Relaxed structures: BaSi2

In BaSi2, a fraction x of the Ba atoms was replaced by Ca. Every composition used one cell of 9 atoms with 3 of these sites, and the atoms and the lattice relaxed.

BaSi2 (P-3m1), relaxed in r2SCAN-L (VASP):
{"group": "P-3m1", "cell": {"a": 4.05, "c": 5.36}, "sites": [["Ba", "1a", 0, 0, 0], ["Si", "2d", "1/3", "2/3", 0.4333]]}

Ba2CaSi6 (R-3), relaxed in PBEsol (VASP):
{"group": "R-3", "cell": {"a": 6.889, "c": 15.43}, "sites": [["Ba", "6c", 0, 0, 0.3319], ["Ca", "3a", 0, 0, 0], ["Si", "18f", 0.0059, 0.3249, 0.1426]]}

Ba2CaSi6 (R-3), relaxed in LDA (Quantum ESPRESSO):
{"group": "R-3", "cell": {"a": 6.841, "c": 15.283}, "sites": [["Ba", "6c", 0, 0, 0.332], ["Ca", "3a", 0, 0, 0], ["Si", "18f", 0.0061, 0.3245, 0.1427]]}

BaCa2Si6 (R-3), relaxed in PBEsol (VASP):
{"group": "R-3", "cell": {"a": 6.79, "c": 15.058}, "sites": [["Ba", "3b", 0, 0, 0.5], ["Ca", "6c", 0, 0, 0.1629], ["Si", "18f", 0.0074, 0.6579, 0.3601]]}

BaCa2Si6 (R-3), relaxed in LDA (Quantum ESPRESSO):
{"group": "R-3", "cell": {"a": 6.742, "c": 14.853}, "sites": [["Ba", "3b", 0, 0, 0.5], ["Ca", "6c", 0, 0, 0.1628], ["Si", "18f", 0.0076, 0.6574, 0.3602]]}

CaSi2 (P-3m1), relaxed in r2SCAN (VASP):
{"group": "P-3m1", "cell": {"a": 3.88, "c": 4.934}, "sites": [["Ca", "1a", 0, 0, 0], ["Si", "2d", "1/3", "2/3", 0.4147]]}

CaSi2 (P-3m1), relaxed in r2SCAN-L (VASP):
{"group": "P-3m1", "cell": {"a": 3.863, "c": 4.925}, "sites": [["Ca", "1a", 0, 0, 0], ["Si", "2d", "1/3", "2/3", 0.4126]]}
